Relaxed structures: GeSiCSn

In GeSiCSn, every Ge atom was replaced by Zr or Ta. Each began in the structure of GeSiCSn, and the atoms and the lattice relaxed within its symmetry.

ZrSiCSn (P3m1), unstable to distortion according to a learned potential, relaxed in PBEsol (VASP):
{"group": "P3m1", "cell": {"a": 3.243, "c": 23.655}, "sites": [["C", "1b", "1/3", "2/3", 0.6793], ["C", "1c", "2/3", "1/3", 0.242], ["C", "1c", "2/3", "1/3", 0.5756], ["Si", "1b", "1/3", "2/3", 0.7579], ["Si", "1c", "2/3", "1/3", 0.3172], ["Si", "1c", "2/3", "1/3", 0.6528], ["Sn", "1a", 0, 0, 0.533], ["Sn", "1a", 0, 0, 0.9675], ["Sn", "1b", "1/3", "2/3", 0.1987], ["Zr", "1a", 0, 0, 0.405], ["Zr", "1a", 0, 0, 0.8443], ["Zr", "1b", "1/3", "2/3", 0.0728]]}

TaSiCSn (P3m1), unstable to distortion according to a learned potential, relaxed in PBEsol (VASP):
{"group": "P3m1", "cell": {"a": 3.142, "c": 23.062}, "sites": [["C", "1b", "1/3", "2/3", 0.6825], ["C", "1c", "2/3", "1/3", 0.2418], ["C", "1c", "2/3", "1/3", 0.5753], ["Si", "1b", "1/3", "2/3", 0.763], ["Si", "1c", "2/3", "1/3", 0.319], ["Si", "1c", "2/3", "1/3", 0.6544], ["Sn", "1a", 0, 0, 0.5262], ["Sn", "1a", 0, 0, 0.9688], ["Sn", "1b", "1/3", "2/3", 0.1936], ["Ta", "1a", 0, 0, 0.4038], ["Ta", "1a", 0, 0, 0.8455], ["Ta", "1b", "1/3", "2/3", 0.0725]]}

ZrSiCSn (P3m1), held on the lattice of GeSiCSn, relaxed in PBEsol (VASP):
{"group": "P3m1", "cell": {"a": 3.68, "c": 18.674}, "sites": [["C", "1b", "1/3", "2/3", 0.6215], ["C", "1c", "2/3", "1/3", 0.254], ["C", "1c", "2/3", "1/3", 0.4519], ["Si", "1b", "1/3", "2/3", 0.7186], ["Si", "1c", "2/3", "1/3", 0.349], ["Si", "1c", "2/3", "1/3", 0.754], ["Sn", "1a", 0, 0, 0.586], ["Sn", "1a", 0, 0, 0.9674], ["Sn", "1b", "1/3", "2/3", 0.215], ["Zr", "1a", 0, 0, 0.4377], ["Zr", "1a", 0, 0, 0.823], ["Zr", "1b", "1/3", "2/3", 0.0681]]}
